Relaxed structures: MgGeO3

In MgGeO3, one Mg atom in 8 (site 1 of 2) was replaced by Ni, Zn or Pt. All runs used one cell of 40 atoms, in which the atoms and the lattice relaxed.

MgGeO3 (C2/c), relaxed in SG4 (VASP):
{"group": "C2/c", "cell": {"a": 9.604, "b": 8.933, "c": 5.168, "beta": 100.76}, "sites": [["Ge", "8f", 0.1999, 0.4048, 0.7898], ["Mg", "4e", 0, 0.0924, 0.75], ["Mg", "4e", 0, 0.2703, 0.25], ["O", "8f", 0.1152, 0.0904, 0.1307], ["O", "8f", 0.1172, 0.2559, 0.6171], ["O", "8f", 0.1385, 0.4296, 0.0987]]}

MgGeO3 (C2/c), relaxed in r2SCAN+rVV10 (our DFT code):
{"group": "C2/c", "cell": {"a": 9.568, "b": 8.893, "c": 5.149, "beta": 100.64}, "sites": [["Ge", "8f", 0.1994, 0.405, 0.7903], ["Mg", "4e", 0, 0.092, 0.75], ["Mg", "4e", 0, 0.2697, 0.25], ["O", "8f", 0.116, 0.0903, 0.1303], ["O", "8f", 0.1176, 0.2557, 0.6176], ["O", "8f", 0.1381, 0.4298, 0.0991]]}

Ni substituting for Mg (site 1 of 2) in MgGeO3 (C2/c), 1 in 8, spin-polarized, relaxed in HSE06 (our DFT code):
{"group": "C2", "cell": {"a": 12.691, "b": 8.946, "c": 9.622, "beta": 127.01}, "sites": [["Ge", "4c", 0.0196, 0.781, 0.8199], ["Ge", "4c", 0.0204, 0.2803, 0.3207], ["Ge", "4c", 0.2298, 0.9697, 0.4293], ["Ge", "4c", 0.2302, 0.4694, 0.9301], ["Mg", "2a", 0, 0.1071, 0], ["Mg", "2a", 0, 0.4685, 0], ["Mg", "2b", 0, 0.6068, 0.5], ["Mg", "4c", 0.2492, 0.7825, 0.7493], ["Mg", "4c", 0.2493, 0.1427, 0.7491], ["Ni", "2b", 0, 0.9674, 0.5], ["O", "4c", 0.0591, 0.7842, 0.6753], ["O", "4c", 0.0596, 0.2845, 0.1759], ["O", "4c", 0.0654, 0.1317, 0.6821], ["O", "4c", 0.066, 0.6327, 0.1827], ["O", "4c", 0.0765, 0.9445, 0.2162], ["O", "4c", 0.0767, 0.4434, 0.7166], ["O", "4c", 0.1732, 0.806, 0.0332], ["O", "4c", 0.1738, 0.3059, 0.5339], ["O", "4c", 0.1842, 0.6176, 0.5675], ["O", "4c", 0.1845, 0.1178, 0.0677], ["O", "4c", 0.1906, 0.4656, 0.0745], ["O", "4c", 0.191, 0.9656, 0.5747]]}

Ni substituting for Mg (site 1 of 2) in MgGeO3 (C2/c), 1 in 8, spin-polarized, relaxed in PBEsol (our DFT code):
{"group": "C2", "cell": {"a": 12.735, "b": 8.924, "c": 9.612, "beta": 127.12}, "sites": [["Ge", "4c", 0.0196, 0.7804, 0.8198], ["Ge", "4c", 0.0213, 0.2789, 0.3217], ["Ge", "4c", 0.229, 0.9708, 0.4284], ["Ge", "4c", 0.2299, 0.4701, 0.93], ["Mg", "2a", 0, 0.1055, 0], ["Mg", "2a", 0, 0.4678, 0], ["Mg", "2b", 0, 0.6047, 0.5], ["Mg", "4c", 0.2484, 0.7839, 0.7486], ["Mg", "4c", 0.2487, 0.1445, 0.7486], ["Ni", "2b", 0, 0.9667, 0.5], ["O", "4c", 0.0586, 0.7852, 0.6734], ["O", "4c", 0.0603, 0.2847, 0.1757], ["O", "4c", 0.0648, 0.1281, 0.6818], ["O", "4c", 0.0669, 0.6309, 0.1844], ["O", "4c", 0.0751, 0.9463, 0.2125], ["O", "4c", 0.0756, 0.4441, 0.7137], ["O", "4c", 0.1745, 0.8043, 0.0359], ["O", "4c", 0.1755, 0.3045, 0.5373], ["O", "4c", 0.1835, 0.6195, 0.5663], ["O", "4c", 0.1842, 0.12, 0.0663], ["O", "4c", 0.1891, 0.966, 0.5742], ["O", "4c", 0.1904, 0.4657, 0.0753]]}

Ni substituting for Mg (site 1 of 2) in MgGeO3 (C2/c), 1 in 8, spin-polarized, relaxed in r2SCAN (our DFT code):
{"group": "C2", "cell": {"a": 12.711, "b": 8.916, "c": 9.601, "beta": 127.14}, "sites": [["Ge", "4c", 0.02, 0.7806, 0.8206], ["Ge", "4c", 0.0211, 0.2798, 0.3216], ["Ge", "4c", 0.2292, 0.9702, 0.4284], ["Ge", "4c", 0.2297, 0.4698, 0.9294], ["Mg", "2a", 0, 0.1061, 0], ["Mg", "2a", 0, 0.4677, 0], ["Mg", "2b", 0, 0.6056, 0.5], ["Mg", "4c", 0.249, 0.7834, 0.7491], ["Mg", "4c", 0.2492, 0.1437, 0.749], ["Ni", "2b", 0, 0.9667, 0.5], ["O", "4c", 0.0593, 0.7843, 0.6753], ["O", "4c", 0.0601, 0.2848, 0.1762], ["O", "4c", 0.0653, 0.1303, 0.6823], ["O", "4c", 0.0662, 0.6317, 0.1834], ["O", "4c", 0.0752, 0.9456, 0.2137], ["O", "4c", 0.0756, 0.4442, 0.7143], ["O", "4c", 0.1744, 0.805, 0.0356], ["O", "4c", 0.175, 0.305, 0.5365], ["O", "4c", 0.184, 0.6186, 0.5669], ["O", "4c", 0.1844, 0.1188, 0.0672], ["O", "4c", 0.1904, 0.4655, 0.0744], ["O", "4c", 0.1904, 0.9656, 0.5743]]}

Ni substituting for Mg (site 1 of 2) in MgGeO3 (C2/c), 1 in 8, spin-polarized, relaxed in r2SCAN+rVV10 (our DFT code):
{"group": "C2", "cell": {"a": 12.695, "b": 8.878, "c": 9.567, "beta": 127.21}, "sites": [["Ge", "4c", 0.0201, 0.7803, 0.8209], ["Ge", "4c", 0.0212, 0.2795, 0.3219], ["Ge", "4c", 0.2291, 0.9705, 0.4281], ["Ge", "4c", 0.2297, 0.4701, 0.9291], ["Mg", "2a", 0, 0.106, 0], ["Mg", "2a", 0, 0.4671, 0], ["Mg", "2b", 0, 0.6054, 0.5], ["Mg", "4c", 0.249, 0.784, 0.7491], ["Mg", "4c", 0.2492, 0.1439, 0.7492], ["Ni", "2b", 0, 0.9661, 0.5], ["O", "4c", 0.0596, 0.7844, 0.6756], ["O", "4c", 0.0604, 0.2849, 0.1765], ["O", "4c", 0.0656, 0.1294, 0.6831], ["O", "4c", 0.0665, 0.6308, 0.184], ["O", "4c", 0.0748, 0.946, 0.2125], ["O", "4c", 0.0752, 0.4446, 0.713], ["O", "4c", 0.1748, 0.8046, 0.0368], ["O", "4c", 0.1754, 0.3046, 0.5377], ["O", "4c", 0.1837, 0.6195, 0.5662], ["O", "4c", 0.1841, 0.1198, 0.0664], ["O", "4c", 0.1901, 0.4654, 0.0741], ["O", "4c", 0.1901, 0.9656, 0.5741]]}

Zn substituting for Mg (site 1 of 2) in MgGeO3 (C2/c), 1 in 8, relaxed in HSE06 (our DFT code):
{"group": "C2", "cell": {"a": 12.704, "b": 8.97, "c": 9.637, "beta": 127.0}, "sites": [["Ge", "4c", 0.0196, 0.7804, 0.8202], ["Ge", "4c", 0.0198, 0.2815, 0.3194], ["Ge", "4c", 0.2305, 0.9692, 0.4299], ["Ge", "4c", 0.2305, 0.4695, 0.9303], ["Mg", "2a", 0, 0.1069, 0], ["Mg", "2a", 0, 0.4683, 0], ["Mg", "2b", 0, 0.6067, 0.5], ["Mg", "4c", 0.2497, 0.7817, 0.7499], ["Mg", "4c", 0.2497, 0.643, 0.2496], ["O", "4c", 0.0593, 0.2846, 0.1753], ["O", "4c", 0.0599, 0.7818, 0.6768], ["O", "4c", 0.0658, 0.6327, 0.1819], ["O", "4c", 0.067, 0.1339, 0.6849], ["O", "4c", 0.0768, 0.9438, 0.2176], ["O", "4c", 0.0769, 0.4442, 0.7172], ["O", "4c", 0.1728, 0.306, 0.5329], ["O", "4c", 0.1729, 0.8065, 0.0332], ["O", "4c", 0.184, 0.1172, 0.0677], ["O", "4c", 0.1844, 0.6173, 0.5678], ["O", "4c", 0.1908, 0.4655, 0.0743], ["O", "4c", 0.1931, 0.9653, 0.5765], ["Zn", "2b", 0, 0.9699, 0.5]]}

Zn substituting for Mg (site 1 of 2) in MgGeO3 (C2/c), 1 in 8, relaxed in PBEsol (our DFT code):
{"group": "C2", "cell": {"a": 12.752, "b": 8.952, "c": 9.626, "beta": 127.09}, "sites": [["Ge", "4c", 0.0198, 0.7799, 0.8202], ["Ge", "4c", 0.0202, 0.2804, 0.3199], ["Ge", "4c", 0.2302, 0.97, 0.4295], ["Ge", "4c", 0.2302, 0.4702, 0.9301], ["Mg", "2a", 0, 0.1047, 0], ["Mg", "2a", 0, 0.4676, 0], ["Mg", "2b", 0, 0.6044, 0.5], ["Mg", "4c", 0.2494, 0.7828, 0.7497], ["Mg", "4c", 0.25, 0.6452, 0.2499], ["O", "4c", 0.0598, 0.2846, 0.1747], ["O", "4c", 0.0599, 0.7825, 0.6754], ["O", "4c", 0.0664, 0.6311, 0.1833], ["O", "4c", 0.0672, 0.1313, 0.6857], ["O", "4c", 0.0756, 0.9454, 0.2145], ["O", "4c", 0.0757, 0.4453, 0.7144], ["O", "4c", 0.1741, 0.3045, 0.5359], ["O", "4c", 0.1741, 0.805, 0.0359], ["O", "4c", 0.1836, 0.1191, 0.0665], ["O", "4c", 0.1837, 0.619, 0.5666], ["O", "4c", 0.1905, 0.4655, 0.0751], ["O", "4c", 0.1924, 0.9654, 0.5769], ["Zn", "2b", 0, 0.9691, 0.5]]}

Zn substituting for Mg (site 1 of 2) in MgGeO3 (C2/c), 1 in 8, relaxed in r2SCAN (our DFT code):
{"group": "C2", "cell": {"a": 12.724, "b": 8.938, "c": 9.613, "beta": 127.13}, "sites": [["Ge", "4c", 0.0201, 0.7801, 0.8208], ["Ge", "4c", 0.0204, 0.2809, 0.3203], ["Ge", "4c", 0.23, 0.9697, 0.429], ["Ge", "4c", 0.23, 0.4699, 0.9295], ["Mg", "2a", 0, 0.1057, 0], ["Mg", "2a", 0, 0.4676, 0], ["Mg", "2b", 0, 0.6054, 0.5], ["Mg", "4c", 0.2496, 0.7826, 0.7498], ["Mg", "4c", 0.2499, 0.6442, 0.2498], ["O", "4c", 0.0597, 0.2847, 0.1755], ["O", "4c", 0.0601, 0.7822, 0.6767], ["O", "4c", 0.066, 0.6318, 0.1826], ["O", "4c", 0.0669, 0.1325, 0.6852], ["O", "4c", 0.0756, 0.9449, 0.2151], ["O", "4c", 0.0757, 0.445, 0.7148], ["O", "4c", 0.1741, 0.305, 0.5355], ["O", "4c", 0.1741, 0.8055, 0.0356], ["O", "4c", 0.184, 0.1182, 0.0672], ["O", "4c", 0.1841, 0.6183, 0.5671], ["O", "4c", 0.1905, 0.4654, 0.0742], ["O", "4c", 0.1926, 0.9652, 0.5761], ["Zn", "2b", 0, 0.969, 0.5]]}

Zn substituting for Mg (site 1 of 2) in MgGeO3 (C2/c), 1 in 8, relaxed in r2SCAN+rVV10 (our DFT code):
{"group": "C2", "cell": {"a": 12.71, "b": 8.899, "c": 9.578, "beta": 127.2}, "sites": [["Ge", "4c", 0.0202, 0.7798, 0.8212], ["Ge", "4c", 0.0205, 0.2806, 0.3207], ["Ge", "4c", 0.2299, 0.4702, 0.9292], ["Ge", "4c", 0.2299, 0.9699, 0.4287], ["Mg", "2a", 0, 0.1056, 0], ["Mg", "2a", 0, 0.467, 0], ["Mg", "2b", 0, 0.6053, 0.5], ["Mg", "4c", 0.2496, 0.7832, 0.7498], ["Mg", "4c", 0.2499, 0.6444, 0.2498], ["O", "4c", 0.06, 0.2848, 0.1758], ["O", "4c", 0.0604, 0.7824, 0.677], ["O", "4c", 0.0663, 0.6309, 0.1833], ["O", "4c", 0.0672, 0.1316, 0.6859], ["O", "4c", 0.0752, 0.9454, 0.2138], ["O", "4c", 0.0753, 0.4454, 0.7135], ["O", "4c", 0.1745, 0.3045, 0.5367], ["O", "4c", 0.1746, 0.8051, 0.0369], ["O", "4c", 0.1837, 0.1192, 0.0665], ["O", "4c", 0.1838, 0.6192, 0.5665], ["O", "4c", 0.1902, 0.4653, 0.074], ["O", "4c", 0.1924, 0.9652, 0.5759], ["Zn", "2b", 0, 0.9683, 0.5]]}

Pt substituting for Mg (site 1 of 2) in MgGeO3 (C2/c), 1 in 8, relaxed in HSE06 (our DFT code):
{"group": "C2", "cell": {"a": 13.07, "b": 8.902, "c": 9.648, "beta": 127.7}, "sites": [["Ge", "4c", 0.0185, 0.7889, 0.8192], ["Ge", "4c", 0.019, 0.2765, 0.3196], ["Ge", "4c", 0.2291, 0.4714, 0.9308], ["Ge", "4c", 0.242, 0.9675, 0.4324], ["Mg", "2a", 0, 0.1045, 0], ["Mg", "2a", 0, 0.4704, 0], ["Mg", "2b", 0, 0.605, 0.5], ["Mg", "4c", 0.2463, 0.6391, 0.2535], ["Mg", "4c", 0.2464, 0.2845, 0.2496], ["O", "4c", 0.0539, 0.2773, 0.1726], ["O", "4c", 0.06, 0.7903, 0.6758], ["O", "4c", 0.0614, 0.6401, 0.1786], ["O", "4c", 0.0695, 0.1288, 0.6841], ["O", "4c", 0.0759, 0.4406, 0.7174], ["O", "4c", 0.0814, 0.9489, 0.2244], ["O", "4c", 0.1678, 0.2993, 0.5379], ["O", "4c", 0.1728, 0.8104, 0.0311], ["O", "4c", 0.1787, 0.6171, 0.5728], ["O", "4c", 0.1846, 0.118, 0.0657], ["O", "4c", 0.1884, 0.4671, 0.0722], ["O", "4c", 0.2366, 0.9614, 0.6033], ["Pt", "2b", 0, 0.9659, 0.5]]}

Pt substituting for Mg (site 1 of 2) in MgGeO3 (C2/c), 1 in 8, relaxed in PBEsol (our DFT code):
{"group": "C2", "cell": {"a": 13.12, "b": 8.896, "c": 9.64, "beta": 127.8}, "sites": [["Ge", "4c", 0.0184, 0.7885, 0.8197], ["Ge", "4c", 0.02, 0.2756, 0.3202], ["Ge", "4c", 0.2289, 0.4717, 0.9303], ["Ge", "4c", 0.2418, 0.9687, 0.4322], ["Mg", "2a", 0, 0.1025, 0], ["Mg", "2a", 0, 0.4692, 0], ["Mg", "2b", 0, 0.6025, 0.5], ["Mg", "4c", 0.2464, 0.6411, 0.2523], ["Mg", "4c", 0.247, 0.2854, 0.2494], ["O", "4c", 0.0545, 0.2778, 0.1717], ["O", "4c", 0.0606, 0.7905, 0.6754], ["O", "4c", 0.0621, 0.6385, 0.1798], ["O", "4c", 0.07, 0.1263, 0.6854], ["O", "4c", 0.0746, 0.4414, 0.7145], ["O", "4c", 0.0803, 0.9509, 0.2213], ["O", "4c", 0.1692, 0.2984, 0.5409], ["O", "4c", 0.1744, 0.8081, 0.0344], ["O", "4c", 0.1781, 0.619, 0.5721], ["O", "4c", 0.1837, 0.1195, 0.0637], ["O", "4c", 0.188, 0.4668, 0.0725], ["O", "4c", 0.2359, 0.9622, 0.6038], ["Pt", "2b", 0, 0.9654, 0.5]]}

Pt substituting for Mg (site 1 of 2) in MgGeO3 (C2/c), 1 in 8, relaxed in r2SCAN (our DFT code):
{"group": "C2", "cell": {"a": 13.085, "b": 8.886, "c": 9.632, "beta": 127.79}, "sites": [["Ge", "4c", 0.019, 0.7882, 0.8204], ["Ge", "4c", 0.0199, 0.2767, 0.3203], ["Ge", "4c", 0.2287, 0.4715, 0.9298], ["Ge", "4c", 0.2414, 0.9682, 0.4318], ["Mg", "2a", 0, 0.1034, 0], ["Mg", "2a", 0, 0.4691, 0], ["Mg", "2b", 0, 0.6038, 0.5], ["Mg", "4c", 0.2461, 0.6402, 0.2523], ["Mg", "4c", 0.2466, 0.285, 0.2494], ["O", "4c", 0.0543, 0.2777, 0.1723], ["O", "4c", 0.061, 0.7891, 0.677], ["O", "4c", 0.0614, 0.6391, 0.1787], ["O", "4c", 0.0702, 0.1288, 0.6856], ["O", "4c", 0.0746, 0.4417, 0.7151], ["O", "4c", 0.0801, 0.9498, 0.2223], ["O", "4c", 0.169, 0.2989, 0.54], ["O", "4c", 0.1742, 0.809, 0.034], ["O", "4c", 0.1788, 0.6182, 0.5724], ["O", "4c", 0.1842, 0.1185, 0.0649], ["O", "4c", 0.1882, 0.4666, 0.0719], ["O", "4c", 0.2366, 0.9618, 0.6036], ["Pt", "2b", 0, 0.9657, 0.5]]}

Pt substituting for Mg (site 1 of 2) in MgGeO3 (C2/c), 1 in 8, relaxed in SG4 (VASP):
{"group": "C2", "cell": {"a": 13.104, "b": 8.883, "c": 9.63, "beta": 127.85}, "sites": [["Ge", "4c", 0.0187, 0.7882, 0.8202], ["Ge", "4c", 0.0204, 0.2758, 0.3205], ["Ge", "4c", 0.2287, 0.4718, 0.9299], ["Ge", "4c", 0.2415, 0.9689, 0.4318], ["Mg", "2a", 0, 0.1029, 0], ["Mg", "2a", 0, 0.469, 0], ["Mg", "2b", 0, 0.6028, 0.5], ["Mg", "4c", 0.2464, 0.6405, 0.2524], ["Mg", "4c", 0.247, 0.2855, 0.2494], ["O", "4c", 0.0546, 0.2779, 0.1717], ["O", "4c", 0.0609, 0.79, 0.676], ["O", "4c", 0.0621, 0.6384, 0.1796], ["O", "4c", 0.0701, 0.1269, 0.6857], ["O", "4c", 0.0741, 0.4418, 0.714], ["O", "4c", 0.0797, 0.9511, 0.2209], ["O", "4c", 0.1698, 0.2982, 0.5414], ["O", "4c", 0.1748, 0.8079, 0.035], ["O", "4c", 0.1782, 0.619, 0.5722], ["O", "4c", 0.1837, 0.1193, 0.0639], ["O", "4c", 0.1879, 0.4667, 0.0723], ["O", "4c", 0.236, 0.962, 0.6038], ["Pt", "2b", 0, 0.9653, 0.5]]}

Pt substituting for Mg (site 1 of 2) in MgGeO3 (C2/c), 1 in 8, relaxed in r2SCAN+rVV10 (our DFT code):
{"group": "C2", "cell": {"a": 13.062, "b": 8.851, "c": 9.598, "beta": 127.85}, "sites": [["Ge", "4c", 0.0193, 0.7878, 0.821], ["Ge", "4c", 0.0201, 0.2766, 0.3206], ["Ge", "4c", 0.2285, 0.4717, 0.9292], ["Ge", "4c", 0.2411, 0.9686, 0.4314], ["Mg", "2a", 0, 0.1031, 0], ["Mg", "2a", 0, 0.4683, 0], ["Mg", "2b", 0, 0.6036, 0.5], ["Mg", "4c", 0.2459, 0.6406, 0.2517], ["Mg", "4c", 0.2466, 0.2854, 0.2491], ["O", "4c", 0.0546, 0.2779, 0.1725], ["O", "4c", 0.0616, 0.6381, 0.1791], ["O", "4c", 0.0618, 0.7887, 0.6779], ["O", "4c", 0.0706, 0.1282, 0.6865], ["O", "4c", 0.074, 0.4424, 0.7137], ["O", "4c", 0.0795, 0.9502, 0.2211], ["O", "4c", 0.1695, 0.2987, 0.5411], ["O", "4c", 0.1748, 0.8083, 0.0357], ["O", "4c", 0.1786, 0.6192, 0.5718], ["O", "4c", 0.1838, 0.1191, 0.0642], ["O", "4c", 0.1879, 0.4664, 0.0715], ["O", "4c", 0.2361, 0.962, 0.6034], ["Pt", "2b", 0, 0.9652, 0.5]]}
